La8NiAl3 (P63mc)

The starting structure is that of Er8CoGa3 (P63mc), with Co replaced by Ni, Er replaced by La, and Ga replaced by Al.

VASP relaxed the atoms and the lattice in PBE, with PBE PAW potentials (Al, Ni_pv, La), a 520 eV cutoff, Gaussian smearing of 0.1 eV and 3×3×4 k-points along the computed cell's own vectors. The spins are collinear and spin–orbit coupling is left out, so no moment has an orbital part. An atom's moment is the part within a sphere round it, so the atoms' moments needn't add up to the cell's.

Computing times, on virtual CPUs of a shared Intel Xeon server
Method | k-points | Work | Runs | Total CPU time
PBE (VASP) | 3×3×4 | 1 cell of 24 atoms, relaxed | 4 | 5.7 h
A total includes any relaxation, mostly from another method's geometry, and further runs for band edges, spin states, other properties or references, whose cells and meshes can differ.

The PBE formation energy is against the pure elements, each relaxed by the same method, and has no fitted corrections. In a test on known compounds, such values lay typically 0.05 eV per atom from measured enthalpies, and over 0.18 in one case of ten. It doesn't show whether the crystal is stable against other compounds.

The crystal is hexagonal (P63mc). Its 24-atom cell in extended XYZ format, in Å:
24
Lattice="10.8284 0 0 -5.4142 9.3776 0 0 0 6.9737" pbc="T T T"
Al 5.414 6.278 0.187
Al 0 3.1 3.674
Al 2.684 1.55 0.187
Al 8.144 1.55 0.187
Al -2.73 7.828 3.674
Al 2.73 7.828 3.674
Ni 5.414 3.126 3.932
Ni 0 6.252 0.445
La 0 0 5.529
La 0 0 2.042
La 5.414 6.134 3.607
La 0 3.243 0.12
La 2.809 1.622 3.607
La 8.02 1.622 3.607
La -2.606 7.756 0.12
La 2.606 7.756 0.12
La 5.414 3.126 1.098
La 0 6.252 4.585
La 5.414 0.609 5.409
La 0 8.769 1.922
La 7.594 4.384 5.409
La 3.235 4.384 5.409
La 2.18 4.993 1.922
La -2.18 4.993 1.922

Spin moments in μB, in the same order of atoms:
PBE: 0.00 0.00 0.00 0.00 0.00 0.00 0.00 0.00 0.00 0.00 0.00 0.00 0.00 0.00 0.00 0.00 0.00 0.00 0.00 0.00 0.00 0.00 0.00 0.00

Property | Method and value
Net spin moment of the 24-atom cell | PBE gives 0.00 μB
Formation energy | PBE gives −0.259 eV/atom
Volume | PBE gives 29.51 Å³ per atom

In PBE the state given has no atom with a moment of 0.1 μB or more, and no gap or one of under 0.1 eV. Its spins started with sizes of 1.5 μB on Ni. The crystal was first relaxed from a start with parallel spins, and one other pattern of signs was then tried at that geometry. That ended with much the same moments as the first. An order that wasn't tried may lie lower. The relaxation kept the symmetry of the atoms and their starting spins. Any distortions of under 0.02 Å were then averaged out.